Relaxed structures from a DFT study of Ge (Fd-3m) with Ga on 0.781% of the Ge sites (3.4×10²⁰ cm⁻³); periodic array of neutral dopants, at the undoped r2SCAN lattice

They can include metastable forms, forms that only their symmetry keeps from distorting, and reference structures, such as a clean host or a free molecule. Many lattices were held, and may come from another functional.

A doped cell (1 Ga and 127 Ge atoms), relaxed in r2SCAN on the undoped crystal's lattice:
128
Lattice="0 11.353 11.353 11.353 0 11.353 11.353 11.353 0" pbc="T T T"
Ge 0.705 0.69 0.705
Ge 3.544 3.543 0.705
Ge 6.39 6.39 0.705
Ge 9.244 9.229 0.705
Ge 3.548 0.707 3.548
Ge 0.705 3.543 3.544
Ge 3.548 6.386 3.548
Ge 9.227 6.386 3.548
Ge 6.39 9.229 3.544
Ge 12.063 9.224 3.545
Ge 9.224 12.063 3.54
Ge 6.39 3.543 3.552
Ge 4.968 4.966 4.968
Ge 7.804 7.804 4.966
Ge 10.642 10.644 4.964
Ge 13.483 13.482 4.966
Ge 6.391 0.69 6.391
Ge 3.552 3.543 6.39
Ge 9.244 3.543 6.391
Ge 0.705 6.39 6.39
Ge 6.39 6.382 6.39
Ge 12.063 6.384 6.385
Ge 3.544 9.229 6.39
Ge 9.225 9.224 6.385
Ge 14.903 9.224 6.385
Ge 6.385 12.064 6.385
Ge 12.063 12.062 6.385
Ge 9.223 14.901 6.385
Ge 7.806 4.955 7.806
Ge 4.966 7.804 7.804
Ge 10.642 7.802 7.806
Ge 7.805 10.643 7.805
Ge 13.485 10.644 7.806
Ge 10.644 13.482 7.805
Ge 16.332 13.481 7.806
Ge 13.483 16.321 7.804
Ga 9.224 0.71 9.224
Ge 6.391 3.543 9.244
Ge 12.058 3.543 9.205
Ge 3.548 6.386 9.227
Ge 9.224 6.379 9.224
Ge 14.901 6.386 9.222
Ge 0.705 9.229 9.244
Ge 6.385 9.224 9.225
Ge 12.063 9.224 9.223
Ge 17.744 9.229 9.205
Ge 3.54 12.063 9.224
Ge 9.224 12.063 9.224
Ge 14.908 12.063 9.224
Ge 6.385 14.901 9.223
Ge 12.063 14.901 9.225
Ge 9.224 17.747 9.224
Ge 10.643 4.955 10.643
Ge 7.806 7.802 10.642
Ge 13.483 7.804 10.644
Ge 4.964 10.644 10.642
Ge 10.644 10.643 10.644
Ge 16.332 10.644 10.643
Ge 7.805 13.482 10.644
Ge 13.485 13.481 10.642
Ge 19.174 13.465 10.627
Ge 10.642 16.323 10.642
Ge 16.318 16.322 10.638
Ge 13.484 19.156 10.638
Ge 9.205 3.543 12.058
Ge 6.385 6.384 12.063
Ge 12.058 6.382 12.058
Ge 3.545 9.224 12.063
Ge 9.223 9.224 12.063
Ge 14.905 9.229 12.058
Ge 6.385 12.062 12.063
Ge 12.063 12.064 12.063
Ge 17.744 12.082 12.058
Ge 9.225 14.901 12.063
Ge 14.903 14.901 12.063
Ge 12.063 17.741 12.063
Ge 13.481 4.966 13.481
Ge 10.644 7.804 13.483
Ge 16.321 7.806 13.481
Ge 7.806 10.644 13.485
Ge 13.483 10.643 13.483
Ge 19.159 10.644 13.47
Ge 4.966 13.482 13.483
Ge 10.642 13.481 13.485
Ge 16.318 13.476 13.484
Ge 21.996 13.481 13.47
Ge 7.804 16.321 13.483
Ge 13.481 16.319 13.481
Ge 19.163 16.322 13.484
Ge 10.638 19.156 13.484
Ge 16.321 19.159 13.481
Ge 13.484 22.002 13.484
Ge 9.222 6.386 14.901
Ge 6.385 9.224 14.903
Ge 12.058 9.229 14.905
Ge 9.224 12.063 14.908
Ge 14.901 12.065 14.901
Ge 12.063 14.901 14.903
Ge 17.738 14.901 14.898
Ge 14.901 17.739 14.901
Ge 13.481 7.806 16.321
Ge 10.643 10.644 16.332
Ge 16.319 10.643 16.319
Ge 7.806 13.481 16.332
Ge 13.484 13.476 16.318
Ge 19.159 13.481 16.317
Ge 10.638 16.322 16.318
Ge 16.321 16.319 16.321
Ge 21.997 16.321 16.319
Ge 13.481 19.159 16.321
Ge 19.163 19.156 16.318
Ge 16.318 22.002 16.318
Ge 9.205 9.229 17.744
Ge 12.058 12.082 17.744
Ge 14.898 14.901 17.738
Ge 17.738 17.741 17.738
Ge 13.47 10.644 19.159
Ge 10.627 13.465 19.174
Ge 16.317 13.481 19.159
Ge 13.484 16.322 19.163
Ge 19.159 16.323 19.159
Ge 16.318 19.156 19.163
Ge 21.996 19.17 19.159
Ge 19.174 22.013 19.174
Ge 13.47 13.481 21.996
Ge 16.319 16.321 21.997
Ge 19.159 19.17 21.996
Ge 21.98 22.013 21.98
